Nb4Sn4BiSb3 (I4mm)

This crystal was derived from NbSiSb (P4/nmm) by replacing 25% of the Sb by Bi in an ordered pattern, then replacing Si by Sn.

How was it computed?
VASP relaxed the cell in r2SCAN, with PBE PAW potentials (Nb_sv, Sn_d, Sb, Bi_d), a 500 eV cutoff, Gaussian smearing of 0.1 eV. A copy was also relaxed with PBEsol (VASP) and the machine-learned potential PET-OMat-S.

Computing times, on virtual CPUs of a shared Intel Xeon server
Method | k-points | One run
r2SCAN (VASP) | 6×6×6 | 4.3 min on 4 CPUs
PBEsol (VASP) | 6×6×6 | 4.2 min on 2 CPUs
PET-OMat-S | n/a | under 1 s on 1 CPU
One run is the wall time to compute the 12-atom cell from scratch, at fixed geometry with those k-points, plus any analysis of its bands, orbitals and charges, which differs between methods.

The density of states is a broadened average over interpolated bands, and can be 20% or more from the value at the Fermi level itself.

Where are the atoms?
The crystal is tetragonal, I4mm (No. 107), with a = 5.615 Å, c = 16.910 Å. Its sites are Sn 8c (0.250, 0.250, 0.2500); Nb 2a (0, 0, 0.8789), 2a (0, 0, 0.3804), 4b (0, 1/2, 0.1206); Bi 2a (0, 0, 0.0560); Sb 2a (0, 0, 0.5562), 4b (0, 1/2, 0.4436).

What does the calculation predict?
Property | Method and value
Formation energy (eV/atom) | r2SCAN gives −0.108, PBEsol gives −0.148, PET-OMat-S gives −0.072
Volume per atom (Å³) | r2SCAN gives 22.21, PBEsol gives 21.61, PET-OMat-S gives 22.57
Bulk modulus (GPa) | PET-OMat-S gives 101
Density of states within 0.4 eV of E_F (states/eV per atom) | r2SCAN gives 0.29, PBEsol gives 0.33

It has no band gap in r2SCAN, and the states at the Fermi level are mainly Nb d.

What is known of its stability?
At 0 K, PET-OMat-S finds no imaginary vibration in a supercell of 48 atoms.